Relaxed structures: InSb

The amount of Te in InSb was varied, by putting it in place of one Sb atom in cells of 36, 16 and 8 atoms. In each cell the atoms and the lattice relaxed.

Te substituting for Sb in InSb (P63mc), 5.56% Te, relaxed in PBE (VASP):
{"group": "R3m", "cell": {"a": 14.168, "c": 22.945}, "sites": [["In", "3a", 0, 0, 0.0452], ["In", "3a", 0, 0, 0.384], ["In", "3a", 0, 0, 0.7185], ["In", "9b", 0.218, 0.4359, 0.8847], ["In", "9b", 0.2209, 0.1105, 0.5519], ["In", "9b", 0.2218, 0.1109, 0.8847], ["In", "18c", 0.0004, 0.3346, 0.0505], ["Sb", "3a", 0, 0, 0.5098], ["Sb", "3a", 0, 0, 0.8443], ["Sb", "9b", 0.2211, 0.4421, 0.6776], ["Sb", "9b", 0.2213, 0.1107, 0.6774], ["Sb", "9b", 0.2216, 0.1108, 0.3435], ["Sb", "18c", 0.0002, 0.3314, 0.5098], ["Te", "3a", 0, 0, 0.1766]]}

Te substituting for Sb in InSb (P63mc), 12.5% Te, relaxed in PBE (VASP):
16
Lattice="-2.3693 4.1089 -7.693 2.3737 -4.1063 -7.693 -4.7002 -8.1905 0.0027" pbc="T T T"
In -4.712 -5.459 -11.453
In -2.351 -1.344 -11.435
Sb -2.344 -6.802 -10.502
Sb -0.015 -2.747 -10.512
In -2.28 -6.857 -7.611
In -4.707 -2.654 -7.611
In -0.001 -2.739 -7.624
In -2.439 1.33 -7.621
Sb -2.346 -9.57 -6.651
Te -4.716 -5.461 -6.596
Sb 0.028 -5.444 -6.627
Sb -2.33 -1.361 -6.627
In -2.341 -1.365 -3.742
In -4.701 -5.453 -3.604
Sb -2.322 -6.845 -2.81
Sb 0.007 -2.734 -2.807

Te substituting for Sb in InSb (P63mc), 25% Te, relaxed in PBE (VASP):
8
Lattice="2.3894 -4.1385 0 2.3894 4.1385 0 0 0 15.394" pbc="T T T"
In 2.389 1.38 0.047
Te 2.389 -1.38 1.137
In 2.389 -1.38 4.087
Sb 2.389 1.38 4.901
In 2.389 1.38 7.824
Sb 2.389 -1.38 8.697
In 2.389 -1.38 11.6
Sb 2.389 1.38 12.506
